Relaxed structures: Li4ZnN2

In Li4ZnN2, every Zn atom was replaced by Mg, Ca or Cd. Each began in the structure of Li4ZnN2, and the atoms and the lattice relaxed within its symmetry.

Li4ZnN2 (R-3m), relaxed in MS1 (VASP):
{"group": "R-3m", "cell": {"a": 3.579, "c": 19.013}, "sites": [["Li", "6c", 0, 0, 0.2015], ["Li", "6c", 0, 0, 0.4182], ["N", "6c", 0, 0, 0.0965], ["Zn", "3a", 0, 0, 0]]}

Li4ZnN2 (R-3m), relaxed in LDA (SIESTA):
{"group": "R-3m", "cell": {"a": 3.544, "c": 18.844}, "sites": [["Li", "6c", 0, 0, 0.2022], ["Li", "6c", 0, 0, 0.4182], ["N", "6c", 0, 0, 0.0965], ["Zn", "3a", 0, 0, 0]]}

Li4MgN2 (R-3m), relaxed in PBEsol (Quantum ESPRESSO):
{"group": "R-3m", "cell": {"a": 3.604, "c": 19.988}, "sites": [["Li", "6c", 0, 0, 0.201], ["Li", "6c", 0, 0, 0.4273], ["Mg", "3a", 0, 0, 0], ["N", "6c", 0, 0, 0.0986]]}

Li4MgN2 (R-3m), relaxed in MS1 (VASP):
{"group": "R-3m", "cell": {"a": 3.578, "c": 19.962}, "sites": [["Li", "6c", 0, 0, 0.2013], ["Li", "6c", 0, 0, 0.4273], ["Mg", "3a", 0, 0, 0], ["N", "6c", 0, 0, 0.0988]]}

Li4MgN2 (R-3m), relaxed in LDA (SIESTA):
{"group": "R-3m", "cell": {"a": 3.567, "c": 19.81}, "sites": [["Li", "6c", 0, 0, 0.2016], ["Li", "6c", 0, 0, 0.4283], ["Mg", "3a", 0, 0, 0], ["N", "6c", 0, 0, 0.0992]]}

Li4CaN2 (R-3m), unstable to distortion according to a learned potential, relaxed in PBEsol (Quantum ESPRESSO):
{"group": "R-3m", "cell": {"a": 3.667, "c": 21.716}, "sites": [["Ca", "3a", 0, 0, 0], ["Li", "6c", 0, 0, 0.1994], ["Li", "6c", 0, 0, 0.4361], ["N", "6c", 0, 0, 0.1037]]}

Li4CaN2 (R-3m), unstable to distortion according to a learned potential, relaxed in MS1 (VASP):
{"group": "R-3m", "cell": {"a": 3.656, "c": 21.897}, "sites": [["Ca", "3a", 0, 0, 0], ["Li", "6c", 0, 0, 0.1996], ["Li", "6c", 0, 0, 0.4371], ["N", "6c", 0, 0, 0.1047]]}

Li4CaN2 (R-3m), unstable to distortion according to a learned potential, relaxed in LDA (SIESTA):
{"group": "R-3m", "cell": {"a": 3.622, "c": 21.44}, "sites": [["Ca", "3a", 0, 0, 0], ["Li", "6c", 0, 0, 0.2001], ["Li", "6c", 0, 0, 0.4366], ["N", "6c", 0, 0, 0.1041]]}

Li4CdN2 (R-3m), relaxed in MS1 (VASP):
{"group": "R-3m", "cell": {"a": 3.564, "c": 20.546}, "sites": [["Cd", "3a", 0, 0, 0], ["Li", "6c", 0, 0, 0.1997], ["Li", "6c", 0, 0, 0.4247], ["N", "6c", 0, 0, 0.1016]]}

Li4CdN2 (R-3m), relaxed in LDA (SIESTA):
{"group": "R-3m", "cell": {"a": 3.545, "c": 20.188}, "sites": [["Cd", "3a", 0, 0, 0], ["Li", "6c", 0, 0, 0.2002], ["Li", "6c", 0, 0, 0.4251], ["N", "6c", 0, 0, 0.1013]]}
